Relaxed structures: BiInO3

In BiInO3, one In atom in 8 was replaced by Ga or Tl. All runs used one cell of 40 atoms, in which the atoms and the lattice relaxed.

Ga substituting for In in BiInO3 (R3c), 1 in 8, relaxed in r2SCAN:
{"group": "R3", "cell": {"a": 11.649, "c": 14.538}, "sites": [["Bi", "3a", 0, 0, 0.5016], ["Bi", "3a", 0, 0, 0.9954], ["Bi", "9b", 0.0088, 0.5035, 0.4996], ["Bi", "9b", 0.1656, 0.3341, 0.3345], ["Ga", "3a", 0, 0, 0.7834], ["In", "3a", 0, 0, 0.283], ["In", "9b", 0.0007, 0.5018, 0.7832], ["In", "9b", 0.0015, 0.5008, 0.2826], ["O", "9b", 0.0454, 0.6837, 0.2247], ["O", "9b", 0.0455, 0.1855, 0.2255], ["O", "9b", 0.0457, 0.3636, 0.7216], ["O", "9b", 0.0482, 0.8789, 0.7268], ["O", "9b", 0.1344, 0.6881, 0.7244], ["O", "9b", 0.1369, 0.4537, 0.2223], ["O", "9b", 0.1477, 0.0363, 0.8864], ["O", "9b", 0.149, 0.1231, 0.3913]]}

Ga substituting for In in BiInO3 (R3c), 1 in 8, relaxed in PBEsol:
{"group": "R3", "cell": {"a": 11.604, "c": 14.493}, "sites": [["Bi", "3a", 0, 0, 0.5037], ["Bi", "3a", 0, 0, 0.9982], ["Bi", "9b", 0.0081, 0.5031, 0.5018], ["Bi", "9b", 0.1662, 0.335, 0.3368], ["Ga", "3a", 0, 0, 0.7836], ["In", "3a", 0, 0, 0.2829], ["In", "9b", 0.0008, 0.5018, 0.7831], ["In", "9b", 0.0011, 0.5007, 0.2824], ["O", "9b", 0.0416, 0.6835, 0.2239], ["O", "9b", 0.042, 0.1854, 0.2248], ["O", "9b", 0.0425, 0.3605, 0.721], ["O", "9b", 0.0442, 0.8746, 0.7258], ["O", "9b", 0.139, 0.6874, 0.7235], ["O", "9b", 0.1399, 0.4567, 0.2218], ["O", "9b", 0.1475, 0.0323, 0.8854], ["O", "9b", 0.149, 0.1262, 0.3909]]}

Ga substituting for In in BiInO3 (R3c), 1 in 8, relaxed in HSE06:
{"group": "R3", "cell": {"a": 11.652, "c": 14.683}, "sites": [["Bi", "3a", 0, 0, 0.4973], ["Bi", "3a", 0, 0, 0.9915], ["Bi", "9b", 0.009, 0.5033, 0.4959], ["Bi", "9b", 0.1659, 0.3339, 0.3306], ["Ga", "3a", 0, 0, 0.7829], ["In", "3a", 0, 0, 0.2832], ["In", "9b", 0.0008, 0.5017, 0.7836], ["In", "9b", 0.001, 0.5005, 0.2829], ["O", "9b", 0.0486, 0.3655, 0.7233], ["O", "9b", 0.0487, 0.1854, 0.2262], ["O", "9b", 0.0488, 0.6837, 0.2258], ["O", "9b", 0.0499, 0.8805, 0.7285], ["O", "9b", 0.1307, 0.688, 0.7252], ["O", "9b", 0.1342, 0.451, 0.2239], ["O", "9b", 0.1479, 0.0377, 0.8877], ["O", "9b", 0.1492, 0.1198, 0.3922]]}

Tl substituting for In in BiInO3 (R3c), 1 in 8, relaxed in r2SCAN:
{"group": "R3", "cell": {"a": 11.767, "c": 14.646}, "sites": [["Bi", "3a", 0, 0, 0.4979], ["Bi", "3a", 0, 0, 0.9981], ["Bi", "9b", 0.0012, 0.5012, 0.9985], ["Bi", "9b", 0.1677, 0.8308, 0.8331], ["In", "3a", 0, 0, 0.2823], ["In", "9b", 0.0001, 0.4992, 0.7826], ["In", "9b", 0.1671, 0.3345, 0.6161], ["O", "9b", 0.0443, 0.8527, 0.7239], ["O", "9b", 0.0468, 0.3613, 0.7257], ["O", "9b", 0.0472, 0.1833, 0.2232], ["O", "9b", 0.0476, 0.6841, 0.2237], ["O", "9b", 0.1379, 0.6824, 0.7239], ["O", "9b", 0.1379, 0.4536, 0.2255], ["O", "9b", 0.1498, 0.1178, 0.3902], ["O", "9b", 0.1504, 0.0252, 0.8925], ["Tl", "3a", 0, 0, 0.7765]]}

Tl substituting for In in BiInO3 (R3c), 1 in 8, relaxed in PBEsol:
{"group": "R3", "cell": {"a": 11.712, "c": 14.621}, "sites": [["Bi", "3a", 0, 0, 0.0006], ["Bi", "3a", 0, 0, 0.5005], ["Bi", "9b", 0.0016, 0.5012, 0.0007], ["Bi", "9b", 0.1677, 0.8311, 0.8352], ["In", "3a", 0, 0, 0.2825], ["In", "9b", 0.1661, 0.3334, 0.1159], ["In", "9b", 0.1669, 0.3343, 0.616], ["O", "9b", 0.0415, 0.8499, 0.7231], ["O", "9b", 0.0428, 0.3579, 0.7247], ["O", "9b", 0.0436, 0.1832, 0.2227], ["O", "9b", 0.0437, 0.6839, 0.2231], ["O", "9b", 0.1415, 0.6824, 0.7232], ["O", "9b", 0.1417, 0.4576, 0.2243], ["O", "9b", 0.1499, 0.1223, 0.3895], ["O", "9b", 0.1506, 0.022, 0.8919], ["Tl", "3a", 0, 0, 0.7772]]}

Tl substituting for In in BiInO3 (R3c), 1 in 8, relaxed in HSE06:
{"group": "R3", "cell": {"a": 11.764, "c": 14.799}, "sites": [["Bi", "3a", 0, 0, 0.4941], ["Bi", "3a", 0, 0, 0.9944], ["Bi", "9b", 0.0009, 0.501, 0.9947], ["Bi", "9b", 0.1674, 0.8305, 0.8292], ["In", "3a", 0, 0, 0.2828], ["In", "9b", 0.0001, 0.499, 0.783], ["In", "9b", 0.167, 0.3343, 0.6166], ["O", "9b", 0.047, 0.8564, 0.7247], ["O", "9b", 0.0496, 0.3641, 0.7266], ["O", "9b", 0.0497, 0.1833, 0.2244], ["O", "9b", 0.0502, 0.6841, 0.2249], ["O", "9b", 0.135, 0.4507, 0.2265], ["O", "9b", 0.135, 0.6824, 0.7253], ["O", "9b", 0.1498, 0.1149, 0.3914], ["O", "9b", 0.1504, 0.0287, 0.8936], ["Tl", "3a", 0, 0, 0.7776]]}
